Relaxed structures: TiWO5

In TiWO5, every Ti atom was replaced by V, Zr, Sn or Hf. Each began in the structure of TiWO5, and the atoms and the lattice relaxed within its symmetry.

HfWO5 (Amm2), held on the lattice of TiWO5, relaxed in PBE:
{"group": "Amm2", "cell": {"a": 3.78, "b": 3.814, "c": 12.844}, "sites": [["Hf", "2a", 0, 0, 0.8488], ["O", "2a", 0, 0, 0.0083], ["O", "2a", 0, 0, 0.2995], ["O", "2a", 0, 0, 0.6674], ["O", "2b", 0.5, 0, 0.1516], ["O", "2b", 0.5, 0, 0.8802], ["W", "2a", 0, 0, 0.1442]]}
